Relaxed structures: Fe2PdNiSb12

One point defect at a time was put into Fe2PdNiSb12: Ni-on-Fe antisite (site 1 of 2); Fe vacancy (site 2 of 2). The perfect cell has 32 atoms. Its lattice was held, and the atoms relaxed.

Fe2PdNiSb12 (P-1), relaxed in PBE (VASP):
{"group": "P-1", "cell": {"a": 7.964, "b": 7.998, "c": 8.001, "alpha": 109.63, "beta": 109.23, "gamma": 109.33}, "sites": [["Fe", "1b", 0, 0, 0.5], ["Fe", "1c", 0, 0.5, 0], ["Ni", "1h", 0.5, 0.5, 0.5], ["Pd", "1d", 0.5, 0, 0], ["Sb", "2i", 0.1469, 0.6515, 0.8182], ["Sb", "2i", 0.1547, 0.3296, 0.4924], ["Sb", "2i", 0.1649, 0.8392, 0.325], ["Sb", "2i", 0.3286, 0.1809, 0.8315], ["Sb", "2i", 0.33, 0.4935, 0.1555], ["Sb", "2i", 0.4979, 0.8371, 0.647]]}

A neutral Ni-on-Fe antisite (site 1 of 2) in Fe2PdNiSb12 (P-1), 32-atom cell, spin-polarized, relaxed in PBE (VASP):
32
Lattice="-5.3344 -7.5192 0.0322 5.315 -3.7948 6.525 -5.3531 3.766 6.529" pbc="T T T"
Pd -4.01 -5.647 3.288
Sb -1.645 -4.419 3.292
Ni -1.343 -1.887 3.272
Sb -1.041 0.645 3.251
Sb -0.946 -8.859 4.43
Sb 2.622 -3.665 4.396
Sb -5.391 -3.627 4.36
Sb -3.628 -1.289 4.384
Sb -2.762 1.885 5.404
Sb -0.094 -5.612 5.454
Sb -0.038 -1.894 5.516
Sb -3.594 -6.956 5.587
Sb -6.259 0.618 5.586
Fe 1.314 -3.784 6.534
Fe -4.02 -0.004 6.536
Fe -1.353 -7.544 6.55
Ni -6.687 -3.764 6.552
Sb 0.889 -8.131 7.513
Sb -1.781 -0.626 7.486
Sb -2.611 -9.476 7.646
Sb -5.333 -5.708 7.594
Sb 2.667 -5.674 7.553
Sb -5.277 -1.893 7.668
Sb -1.76 -6.229 8.67
Sb -7.983 -3.9 8.744
Sb 0.007 -3.904 8.672
Sb -4.412 1.281 8.688
Sb -4.324 -8.2 9.803
Ni -4.029 -5.661 9.815
Sb -3.735 -3.122 9.826
Pd -1.362 -1.901 9.799
Sb -2.725 -5.614 12.036

A neutral Fe vacancy (site 2 of 2) in Fe2PdNiSb12 (P-1), 32-atom cell, relaxed in PBE (VASP):
31
Lattice="-5.3344 -7.5192 0.0322 5.315 -3.7948 6.525 -5.3531 3.766 6.529" pbc="T T T"
Sb -1.644 -4.423 3.242
Pd -4.01 -5.647 3.288
Ni -1.343 -1.887 3.272
Sb -1.043 0.65 3.301
Sb -0.984 -8.774 4.385
Sb -5.374 -3.633 4.418
Sb 2.612 -3.646 4.38
Sb -3.622 -1.29 4.387
Sb -0.024 -5.636 5.417
Sb -8.033 -1.852 5.534
Sb -0.057 -1.887 5.523
Sb -2.758 1.932 5.452
Sb -3.551 -7.022 5.592
Sb -6.262 0.592 5.575
Fe 1.314 -3.784 6.534
Fe -4.02 -0.004 6.536
Fe -6.687 -3.764 6.552
Sb 0.846 -8.066 7.508
Sb 2.686 -5.682 7.545
Sb -1.778 -0.6 7.497
Sb -5.341 -5.675 7.57
Sb -5.282 -1.94 7.62
Sb 2.653 -1.932 7.651
Sb -1.722 -6.314 8.715
Sb -7.999 -3.894 8.686
Sb 0.017 -3.923 8.688
Sb -4.418 1.282 8.685
Ni -4.029 -5.661 9.815
Sb -3.722 -3.131 9.775
Pd -1.362 -1.901 9.799
Sb -4.337 -8.19 9.854
